Relaxed structures: Sn2Si3

One point defect at a time was put into Sn2Si3: Si vacancy (site 2 of 6); Sn vacancy (site 1 of 4); H interstitial. The perfect cell has 30 atoms. Its lattice was held, and the atoms relaxed.

Sn2Si3 (Cm), relaxed in r2SCAN:
{"group": "Cm", "cell": {"a": 13.833, "b": 4.142, "c": 10.221, "beta": 119.49}, "sites": [["Si", "2a", 0.0129, 0, 0.5081], ["Si", "2a", 0.1005, 0.5, 0.6367], ["Si", "2a", 0.2097, 0, 0.3116], ["Si", "2a", 0.2929, 0.5, 0.7135], ["Si", "2a", 0.3809, 0, 0.8434], ["Si", "2a", 0.4018, 0, 0.0865], ["Sn", "2a", 0.0039, 0, 0.2463], ["Sn", "2a", 0.0802, 0.5, 0.8766], ["Sn", "2a", 0.2061, 0, 0.0578], ["Sn", "2a", 0.3111, 0.5, 0.4696]]}

Sn2Si3 (Cm), relaxed in PBEsol:
{"group": "Cm", "cell": {"a": 13.788, "b": 4.127, "c": 10.188, "beta": 119.56}, "sites": [["Si", "2a", 0.0132, 0, 0.5083], ["Si", "2a", 0.1004, 0.5, 0.6359], ["Si", "2a", 0.21, 0, 0.3122], ["Si", "2a", 0.293, 0.5, 0.714], ["Si", "2a", 0.3802, 0, 0.8426], ["Si", "2a", 0.402, 0, 0.0862], ["Sn", "2a", 0.0039, 0, 0.2466], ["Sn", "2a", 0.0791, 0.5, 0.875], ["Sn", "2a", 0.2064, 0, 0.0581], ["Sn", "2a", 0.3119, 0.5, 0.471]]}

A neutral H interstitial in Sn2Si3 (Cm), 30-atom cell, relaxed in r2SCAN:
31
Lattice="6.9163 -6.2136 -0.0003 6.9163 6.2136 -0.0003 -5.0304 0 8.8969" pbc="T T T"
Sn 5.211 -4.023 1.065
Sn 5.211 -0.119 1.065
Sn 5.176 4.142 1.187
Si 7.8 -4.144 1.398
Si 7.8 0.002 1.398
Si 7.776 4.142 1.452
Si 8.326 -2.071 2.562
Si 1.459 -0.001 2.556
Si 8.375 2.072 2.556
Si 3.74 -4.132 3.213
Si 3.74 -0.011 3.213
Si 3.659 4.142 3.276
Si 11.217 0.009 4.344
Si 4.301 2.062 4.344
Si 4.278 -2.071 4.392
Sn 6.874 -2.071 4.745
Sn -0.033 -0.034 4.709
Sn 6.883 2.106 4.709
Si 7.488 0.039 6.104
Si 0.571 2.032 6.105
Si 0.541 -2.071 6.186
Sn 3.107 -6.124 6.643
Sn 3.107 1.981 6.643
Sn 3.076 -2.071 6.718
H 1.49 4.142 7.771
Si 3.014 4.142 8.017
Si 3.725 -4.127 8.143
Si 3.725 -0.016 8.143
Sn -0.994 -2.071 8.289
Sn 6.288 0.015 8.382
Sn -0.628 2.056 8.382

A neutral H interstitial in Sn2Si3 (Cm), 30-atom cell, relaxed in PBEsol:
31
Lattice="6.894 -6.1898 -0.0048 6.894 6.1898 -0.0048 -5.02 0 8.8654" pbc="T T T"
Sn 5.203 -3.966 1.056
Sn 5.203 -0.16 1.056
Sn 5.165 4.127 1.2
Si 7.78 -4.127 1.394
Si 7.78 0 1.394
Si 7.761 4.127 1.432
Si 8.3 -2.063 2.549
Si 1.461 -0.001 2.539
Si 8.355 2.064 2.534
Si 3.735 -4.113 3.198
Si 3.735 -0.014 3.198
Si 3.643 4.127 3.277
Si 11.192 0.01 4.315
Si 4.298 2.053 4.32
Si 4.26 -2.063 4.378
Sn 6.849 -2.063 4.722
Sn -0.023 -0.042 4.687
Sn 6.871 2.105 4.682
Si 7.47 0.039 6.077
Si 0.576 2.024 6.082
Si 0.53 -2.063 6.185
Sn 3.109 -6.09 6.611
Sn 3.109 1.963 6.611
Sn 3.064 -2.063 6.697
H 1.38 4.127 7.693
Si 2.923 4.127 7.961
Si 3.724 -4.108 8.118
Si 3.724 -0.018 8.118
Sn -1.077 -2.063 8.239
Sn 6.281 0.025 8.357
Sn -0.613 2.038 8.362
